Relaxed structures: Pt3Sn

Shear strain was applied to Pt3Sn between [110] and [001]. The strain is the decrease of the right angle between them, in hundredths of a radian. Only the atoms relaxed in the strained cells.

Pt3Sn (Pm-3m), relaxed in LDA (VASP):
{"group": "Pm-3m", "cell": {"a": 3.988}, "sites": [["Pt", "3c", 0, 0.5, 0.5], ["Sn", "1a", 0, 0, 0]]}

Pt3Sn (Pm-3m), relaxed in mBEEF (VASP):
{"group": "Pm-3m", "cell": {"a": 3.975}, "sites": [["Pt", "3c", 0, 0.5, 0.5], ["Sn", "1a", 0, 0, 0]]}

Pt3Sn (Pm-3m), relaxed in r2SCAN+SOC (our DFT code):
{"group": "Pm-3m", "cell": {"a": 4.024}, "sites": [["Pt", "3c", 0, 0.5, 0.5], ["Sn", "1a", 0, 0, 0]]}

Pt3Sn (Pm-3m), relaxed in HISS (our DFT code):
{"group": "Pm-3m", "cell": {"a": 3.999}, "sites": [["Pt", "3c", 0, 0.5, 0.5], ["Sn", "1a", 0, 0, 0]]}

Pt3Sn (Pm-3m), +1.8% shear strain between [110] and [001], relaxed in r2SCAN (our DFT code):
{"group": "C2/m", "cell": {"a": 5.693, "b": 5.693, "c": 4.026, "beta": 91.03}, "sites": [["Pt", "2b", 0, 0.5, 0], ["Pt", "4f", 0.25, 0.25, 0.5], ["Sn", "2a", 0, 0, 0]]}

Pt3Sn (Pm-3m), +1.8% shear strain between [110] and [001], relaxed in PBEsol (GPAW):
{"group": "C2/m", "cell": {"a": 5.666, "b": 5.665, "c": 4.006, "beta": 91.03}, "sites": [["Pt", "2b", 0, 0.5, 0], ["Pt", "4f", 0.25, 0.25, 0.5], ["Sn", "2a", 0, 0, 0]]}

Pt3Sn (Pm-3m), +1.8% shear strain between [110] and [001], relaxed in LDA (VASP):
{"group": "C2/m", "cell": {"a": 5.64, "b": 5.64, "c": 3.988, "beta": 91.03}, "sites": [["Pt", "2b", 0, 0.5, 0], ["Pt", "4f", 0.25, 0.25, 0.5], ["Sn", "2a", 0, 0, 0]]}

Pt3Sn (Pm-3m), +1.8% shear strain between [110] and [001], relaxed in mBEEF (VASP):
{"group": "C2/m", "cell": {"a": 5.622, "b": 5.622, "c": 3.976, "beta": 91.03}, "sites": [["Pt", "2b", 0, 0.5, 0], ["Pt", "4f", 0.25, 0.25, 0.5], ["Sn", "2a", 0, 0, 0]]}

Pt3Sn (Pm-3m), +1.8% shear strain between [110] and [001], relaxed in r2SCAN+SOC (our DFT code):
{"group": "C2/m", "cell": {"a": 5.691, "b": 5.69, "c": 4.024, "beta": 91.03}, "sites": [["Pt", "2b", 0, 0.5, 0], ["Pt", "4f", 0.25, 0.25, 0.5], ["Sn", "2a", 0, 0, 0]]}

Pt3Sn (Pm-3m), +1.8% shear strain between [110] and [001], relaxed in HSE06 (our DFT code):
{"group": "C2/m", "cell": {"a": 5.677, "b": 5.677, "c": 4.014, "beta": 91.03}, "sites": [["Pt", "2b", 0, 0.5, 0], ["Pt", "4f", 0.25, 0.25, 0.5], ["Sn", "2a", 0, 0, 0]]}

Pt3Sn (Pm-3m), +1.8% shear strain between [110] and [001], relaxed in HISS (our DFT code):
{"group": "C2/m", "cell": {"a": 5.655, "b": 5.655, "c": 3.999, "beta": 91.03}, "sites": [["Pt", "2b", 0, 0.5, 0], ["Pt", "4f", 0.25, 0.25, 0.5], ["Sn", "2a", 0, 0, 0]]}

Pt3Sn (Pm-3m), +3.6% shear strain between [110] and [001], relaxed in r2SCAN (our DFT code):
{"group": "C2/m", "cell": {"a": 5.694, "b": 5.693, "c": 4.026, "beta": 92.06}, "sites": [["Pt", "2b", 0, 0.5, 0], ["Pt", "4f", 0.25, 0.25, 0.5], ["Sn", "2a", 0, 0, 0]]}

Pt3Sn (Pm-3m), +3.6% shear strain between [110] and [001], relaxed in PBEsol (GPAW):
{"group": "C2/m", "cell": {"a": 5.666, "b": 5.665, "c": 4.007, "beta": 92.06}, "sites": [["Pt", "2b", 0, 0.5, 0], ["Pt", "4f", 0.25, 0.25, 0.5], ["Sn", "2a", 0, 0, 0]]}

Pt3Sn (Pm-3m), +3.6% shear strain between [110] and [001], relaxed in LDA (VASP):
{"group": "C2/m", "cell": {"a": 5.641, "b": 5.64, "c": 3.989, "beta": 92.06}, "sites": [["Pt", "2b", 0, 0.5, 0], ["Pt", "4f", 0.25, 0.25, 0.5], ["Sn", "2a", 0, 0, 0]]}

Pt3Sn (Pm-3m), +3.6% shear strain between [110] and [001], relaxed in mBEEF (VASP):
{"group": "C2/m", "cell": {"a": 5.623, "b": 5.622, "c": 3.976, "beta": 92.06}, "sites": [["Pt", "2b", 0, 0.5, 0], ["Pt", "4f", 0.25, 0.25, 0.5], ["Sn", "2a", 0, 0, 0]]}

Pt3Sn (Pm-3m), +3.6% shear strain between [110] and [001], relaxed in r2SCAN+SOC (our DFT code):
{"group": "C2/m", "cell": {"a": 5.691, "b": 5.69, "c": 4.024, "beta": 92.06}, "sites": [["Pt", "2b", 0, 0.5, 0], ["Pt", "4f", 0.25, 0.25, 0.5], ["Sn", "2a", 0, 0, 0]]}

Pt3Sn (Pm-3m), +3.6% shear strain between [110] and [001], relaxed in HSE06 (our DFT code):
{"group": "C2/m", "cell": {"a": 5.678, "b": 5.677, "c": 4.015, "beta": 92.06}, "sites": [["Pt", "2b", 0, 0.5, 0], ["Pt", "4f", 0.25, 0.25, 0.5], ["Sn", "2a", 0, 0, 0]]}

Pt3Sn (Pm-3m), +3.6% shear strain between [110] and [001], relaxed in HISS (our DFT code):
{"group": "C2/m", "cell": {"a": 5.656, "b": 5.655, "c": 3.999, "beta": 92.06}, "sites": [["Pt", "2b", 0, 0.5, 0], ["Pt", "4f", 0.25, 0.25, 0.5], ["Sn", "2a", 0, 0, 0]]}

Pt3Sn (Pm-3m), +5.4% shear strain between [110] and [001], relaxed in r2SCAN (our DFT code):
{"group": "C2/m", "cell": {"a": 5.695, "b": 5.693, "c": 4.027, "beta": 93.09}, "sites": [["Pt", "2b", 0, 0.5, 0], ["Pt", "4f", 0.25, 0.25, 0.5], ["Sn", "2a", 0, 0, 0]]}

Pt3Sn (Pm-3m), +5.4% shear strain between [110] and [001], relaxed in PBEsol (GPAW):
{"group": "C2/m", "cell": {"a": 5.667, "b": 5.665, "c": 4.007, "beta": 93.09}, "sites": [["Pt", "2b", 0, 0.5, 0], ["Pt", "4f", 0.25, 0.25, 0.5], ["Sn", "2a", 0, 0, 0]]}

Pt3Sn (Pm-3m), +5.4% shear strain between [110] and [001], relaxed in LDA (VASP):
{"group": "C2/m", "cell": {"a": 5.642, "b": 5.64, "c": 3.99, "beta": 93.09}, "sites": [["Pt", "2b", 0, 0.5, 0], ["Pt", "4f", 0.25, 0.25, 0.5], ["Sn", "2a", 0, 0, 0]]}

Pt3Sn (Pm-3m), +5.4% shear strain between [110] and [001], relaxed in mBEEF (VASP):
{"group": "C2/m", "cell": {"a": 5.624, "b": 5.622, "c": 3.977, "beta": 93.09}, "sites": [["Pt", "2b", 0, 0.5, 0], ["Pt", "4f", 0.25, 0.25, 0.5], ["Sn", "2a", 0, 0, 0]]}

Pt3Sn (Pm-3m), +5.4% shear strain between [110] and [001], relaxed in r2SCAN+SOC (our DFT code):
{"group": "C2/m", "cell": {"a": 5.692, "b": 5.69, "c": 4.025, "beta": 93.09}, "sites": [["Pt", "2b", 0, 0.5, 0], ["Pt", "4f", 0.25, 0.25, 0.5], ["Sn", "2a", 0, 0, 0]]}

Pt3Sn (Pm-3m), +5.4% shear strain between [110] and [001], relaxed in HSE06 (our DFT code):
{"group": "C2/m", "cell": {"a": 5.679, "b": 5.677, "c": 4.015, "beta": 93.09}, "sites": [["Pt", "2b", 0, 0.5, 0], ["Pt", "4f", 0.25, 0.25, 0.5], ["Sn", "2a", 0, 0, 0]]}

Pt3Sn (Pm-3m), +5.4% shear strain between [110] and [001], relaxed in HISS (our DFT code):
{"group": "C2/m", "cell": {"a": 5.657, "b": 5.655, "c": 4.0, "beta": 93.09}, "sites": [["Pt", "2b", 0, 0.5, 0], ["Pt", "4f", 0.25, 0.25, 0.5], ["Sn", "2a", 0, 0, 0]]}
